Relaxed structures: TiCo2Al

Films of TiCo2Al with (110) faces were cut to different thicknesses. Each has the bulk's composition, and bare surfaces. The in-plane lattice was held at the bulk's, and all atoms relaxed.

The (110) surface of TiCo2Al (P4/mmm), 4.2 Å film, spin-polarized, relaxed in PBE (VASP):
8
Lattice="5.7728 0 0 0 4.1607 0 0 0 15.0781" pbc="T T F"
Ti 0 2.08 6.444
Al 2.886 2.08 6.378
Co 1.431 0 6.706
Co 4.342 0 6.706
Co 1.431 2.08 8.372
Co 4.342 2.08 8.372
Ti 0 0 8.634
Al 2.886 0 8.7

The (110) surface of TiCo2Al (P4/mmm), 6.2 Å film, spin-polarized, relaxed in PBE (VASP):
12
Lattice="5.7728 0 0 0 4.1607 0 0 0 17.1563" pbc="T T F"
Ti 0 2.08 6.417
Al 2.886 2.08 6.423
Co 1.474 0 6.658
Co 4.299 0 6.658
Ti 0 0 8.578
Al 2.886 0 8.578
Co 1.397 2.08 8.578
Co 4.376 2.08 8.578
Co 1.474 0 10.498
Co 4.299 0 10.498
Ti 0 2.08 10.74
Al 2.886 2.08 10.733

The (110) surface of TiCo2Al (P4/mmm), 8.3 Å film, spin-polarized, relaxed in PBE (VASP):
16
Lattice="5.7728 0 0 0 4.1607 0 0 0 19.2344" pbc="T T F"
Ti 0 2.08 6.405
Al 2.886 2.08 6.402
Co 1.484 0 6.683
Co 4.289 0 6.683
Ti 0 0 8.543
Co 1.42 2.08 8.542
Co 4.353 2.08 8.542
Al 2.886 0 8.645
Al 2.886 2.08 10.589
Co 1.42 0 10.693
Co 4.353 0 10.693
Ti 0 2.08 10.691
Co 1.484 2.08 12.551
Co 4.289 2.08 12.551
Ti 0 0 12.83
Al 2.886 0 12.832
